Orthorhombic HfZr2AlC4 from first principles

The starting structure is that of HfZrC2 (P4/mmm), with half of the Hf replaced by Al in one ordered arrangement.

r2SCAN: meta-GGA DFT (VASP), gave the structure
PBEsol: plane-wave DFT (VASP), relaxed for itself
SevenNet-0: machine-learned potential, relaxed for itself

Computing times, on virtual CPUs of a shared Intel Xeon server
Method | k-points | One run
r2SCAN (VASP) | 11×8×6 | not given
r2SCAN (GPAW) | 11×8×6 | 3.4 min on 8 CPUs
PBEsol (VASP) | 11×8×6 | not given
LAK (VASP) | 11×8×6 | not given
SevenNet-0 | n/a | under 1 s on 1 CPU
One run is the wall time to compute the 8-atom cell from scratch, at fixed geometry with those k-points, plus any analysis of its bands, orbitals and charges, which differs between methods.

The formation energy's elemental references include diamond-cubic C. The density of states is a broadened average over interpolated bands, and can be 20% or more from the value at the Fermi level itself.

Property | Method and value
Formation energy (eV/atom) | r2SCAN gives −0.598, PBEsol gives −0.476, SevenNet-0 gives −0.515
Bulk modulus (GPa) | PBEsol gives 219, SevenNet-0 gives 240
Density of states within 0.4 eV of E_F (states/eV per atom) | r2SCAN gives 0.36, PBEsol gives 0.37
Shear modulus (GPa) | PBEsol gives 127, SevenNet-0 gives 142

At 0 K, PBEsol finds no imaginary vibration at the zone centre.

The crystal is orthorhombic (Pmmm). Its primitive cell in fractional coordinates:
a, b, c = 3.274, 4.612, 6.509 Å; α, β, γ = 90°, 90°, 90°
C 0 0.5 0
C 0.5 0 0.249
C 0 0.5 0.5
C 0.5 0 0.751
Al 0 0 0
Zr 0.5 0.5 0.2443
Zr 0.5 0.5 0.7557
Hf 0 0 0.5